Relaxed structures: Ba2SnO4

In Ba2SnO4, every Sn atom was replaced by Si or Ge. Each began in the structure of Ba2SnO4, and the atoms and the lattice relaxed within its symmetry.

Ba2SiO4 (I4/mmm), unstable to distortion according to a learned potential, relaxed in r2SCAN+D3(BJ):
{"group": "I4/mmm", "cell": {"a": 3.866, "c": 12.917}, "sites": [["Ba", "4e", 0, 0, 0.3555], ["O", "4c", 0, 0.5, 0], ["O", "4e", 0, 0, 0.1346], ["Si", "2a", 0, 0, 0]]}

Ba2GeO4 (I4/mmm), relaxed in r2SCAN+D3(BJ):
{"group": "I4/mmm", "cell": {"a": 3.977, "c": 12.997}, "sites": [["Ba", "4e", 0, 0, 0.3558], ["Ge", "2a", 0, 0, 0], ["O", "4c", 0, 0.5, 0], ["O", "4e", 0, 0, 0.1437]]}

Ba2GeO4 (I4/mmm), held on the lattice of Ba2SnO4, relaxed in r2SCAN+D3(BJ):
{"group": "I4/mmm", "cell": {"a": 4.144, "c": 13.274}, "sites": [["Ba", "4e", 0, 0, 0.3613], ["Ge", "2a", 0, 0, 0], ["O", "4c", 0, 0.5, 0], ["O", "4e", 0, 0, 0.1396]]}
